Computed properties of SbGaO2S (P4mm)

This crystal was built from BiGaO2S (P4mm) by replacing Bi by Sb.

How was it computed?
We optimised the atoms and lattice with plane-wave HSE06 in VASP, keeping the symmetry. For comparison we relaxed it with r2SCAN (VASP) and the machine-learned potential MACE-MPA-0.

Computing times, on virtual CPUs of a shared Intel Xeon server
Method | k-points | One run
HSE06 (VASP) | 4×4×3 | not given
r2SCAN (VASP) | 6×6×4 | not given
SCAN (GPAW) | 6×6×4 | 2.5 min on 2 CPUs
DD-PBE0 (VASP) | 4×4×3 | not given
HSE06+BSE (VASP) | 10×10×7 | not given
MACE-MPA-0 | n/a | under 1 s on 1 CPU
One run is the wall time to compute the 5-atom cell from scratch, at fixed geometry with those k-points, plus any analysis of its bands, orbitals and charges, which differs between methods. One run of DD-PBE0 (VASP) leaves out the run for its permittivity. Semilocal runs correct the energies, forces and stresses of HSE06 (VASP) for a coarse k-mesh, and a single run's time leaves them out. The time of a method with +BSE in its name includes its semilocal bands and screening, but not the run whose gap it borrows.

Spin-orbit coupling is left out of the properties listed below, though the crystal holds Sb. The formation energy's elemental references include the S8 molecule. The HSE06 k-mesh is coarse, which can put its gap about 0.05 eV off.

What does the calculation predict?
Band gap (eV): HSE06 gives 1.80, r2SCAN gives 1.21
Formation energy (eV/atom): HSE06 gives −1.175, r2SCAN gives −1.292, MACE-MPA-0 gives −1.280
Volume per atom (Å³): HSE06 gives 15.41, r2SCAN gives 15.51, MACE-MPA-0 gives 15.86
Harmonic-mean electron mass (m_e): r2SCAN gives 0.329

In HSE06 the gap is indirect; the valence edge is mainly Sb s, O p and S p; the conduction edge is mainly Ga s and O s. Local-orbital LDA in the program SIESTA disagrees on the band gap, giving 0.60 eV. VdW-DF2 in the program VASP disagrees on the volume per atom, giving 17.27 Å³. Excitons were added by the Bethe-Salpeter equation (HSE06+BSE, in VASP), on r2SCAN bands moved rigidly to the gap of HSE06. The equation's k-mesh and limited bands can put its refractive index 5% off, or 10% near the absorption edge. HSE06's gap is often 1 to 3 eV too narrow in a wide-gap crystal, and about 1 eV in a thin film, which puts the excitons too low by as much, and an index up to 15% too high. In HSE06+BSE, the mean refractive index at 589 nm is 3.01.

What is known of its stability?
At 0 K, PBEsol in the program Quantum ESPRESSO finds no imaginary vibration at the zone centre, though r2SCAN finds a vibration that is very soft or unstable.

Where are the atoms?
The crystal is tetragonal (P4mm). Its primitive cell in JSON:
{"lattice_angstrom": [[3.7193, 0.0, 0.0], [0.0, 3.7193, 0.0], [0.0, 0.0, 5.5717]], "species": ["O", "O", "S", "Ga", "Sb"], "fractional": [[0.5, 0.0, 0.2435], [0.0, 0.5, 0.2435], [0.5, 0.5, 0.7724], [0.5, 0.5, 0.3766], [0.0, 0.0, 0.0127]]}